Relaxed structures: Hf2ZrTiS8

A uniaxial stress strained Hf2ZrTiS8 along [010]. Positive strain is tensile. Indices refer to the conventional cell of the ordered crystal (P2/m). The atoms and the rest of the lattice relaxed, so that the only stress is the imposed one.

Hf2ZrTiS8 (P2/m), relaxed in PBE+D3(BJ):
{"group": "P2/m", "cell": {"a": 8.379, "b": 3.562, "c": 8.411, "beta": 94.34}, "sites": [["Hf", "2m", 0.2527, 0, 0.2423], ["S", "2m", 0.2164, 0, 0.5404], ["S", "2m", 0.3007, 0, 0.9513], ["S", "2n", 0.0386, 0.5, 0.2009], ["S", "2n", 0.4658, 0.5, 0.2842], ["Ti", "1e", 0.5, 0.5, 0], ["Zr", "1f", 0, 0.5, 0.5]]}

Hf2ZrTiS8 (P2/m), relaxed in r2SCAN+rVV10:
{"group": "P2/m", "cell": {"a": 8.513, "b": 3.594, "c": 8.55, "beta": 93.51}, "sites": [["Hf", "2m", 0.2525, 0, 0.2422], ["S", "2m", 0.2121, 0, 0.5354], ["S", "2m", 0.3046, 0, 0.956], ["S", "2n", 0.0434, 0.5, 0.2051], ["S", "2n", 0.4608, 0.5, 0.2796], ["Ti", "1e", 0.5, 0.5, 0], ["Zr", "1f", 0, 0.5, 0.5]]}

Hf2ZrTiS8 (P2/m), +1.5% uniaxial strain along [010], relaxed in PBE+D3(BJ):
{"group": "P2/m", "cell": {"a": 8.334, "b": 3.615, "c": 8.413, "beta": 94.32}, "sites": [["Hf", "2m", 0.2526, 0, 0.2421], ["S", "2m", 0.2158, 0, 0.5398], ["S", "2m", 0.301, 0, 0.9517], ["S", "2n", 0.0391, 0.5, 0.2014], ["S", "2n", 0.4651, 0.5, 0.2835], ["Ti", "1e", 0.5, 0.5, 0], ["Zr", "1f", 0, 0.5, 0.5]]}

Hf2ZrTiS8 (P2/m), +3% uniaxial strain along [010], relaxed in PBE+D3(BJ):
{"group": "P2/m", "cell": {"a": 8.286, "b": 3.668, "c": 8.414, "beta": 94.3}, "sites": [["Hf", "2m", 0.2525, 0, 0.2419], ["S", "2m", 0.2152, 0, 0.5392], ["S", "2m", 0.3013, 0, 0.9521], ["S", "2n", 0.0396, 0.5, 0.2019], ["S", "2n", 0.4645, 0.5, 0.2828], ["Ti", "1e", 0.5, 0.5, 0], ["Zr", "1f", 0, 0.5, 0.5]]}

Hf2ZrTiS8 (P2/m), +4.5% uniaxial strain along [010], relaxed in PBE+D3(BJ):
{"group": "P2/m", "cell": {"a": 8.234, "b": 3.722, "c": 8.417, "beta": 94.28}, "sites": [["Hf", "2m", 0.2523, 0, 0.2417], ["S", "2m", 0.2148, 0, 0.5385], ["S", "2m", 0.3014, 0, 0.9525], ["S", "2n", 0.0399, 0.5, 0.2024], ["S", "2n", 0.4641, 0.5, 0.2821], ["Ti", "1e", 0.5, 0.5, 0], ["Zr", "1f", 0, 0.5, 0.5]]}

Hf2ZrTiS8 (P2/m), +4.5% uniaxial strain along [010], relaxed in r2SCAN+rVV10:
{"group": "P2/m", "cell": {"a": 8.36, "b": 3.755, "c": 8.552, "beta": 93.51}, "sites": [["Hf", "2m", 0.252, 0, 0.2416], ["S", "2m", 0.2109, 0, 0.5335], ["S", "2m", 0.305, 0, 0.9571], ["S", "2n", 0.0443, 0.5, 0.2066], ["S", "2n", 0.4594, 0.5, 0.2774], ["Ti", "1e", 0.5, 0.5, 0], ["Zr", "1f", 0, 0.5, 0.5]]}

Hf2ZrTiS8 (P2/m), +4.5% uniaxial strain along [010], other dimensions held, relaxed in PBE+D3(BJ):
{"group": "P2/m", "cell": {"a": 8.379, "b": 3.722, "c": 8.411, "beta": 94.34}, "sites": [["Hf", "2m", 0.2527, 0, 0.2421], ["S", "2m", 0.2116, 0, 0.539], ["S", "2m", 0.3044, 0, 0.9526], ["S", "2n", 0.0435, 0.5, 0.2023], ["S", "2n", 0.4614, 0.5, 0.2824], ["Ti", "1e", 0.5, 0.5, 0], ["Zr", "1f", 0, 0.5, 0.5]]}
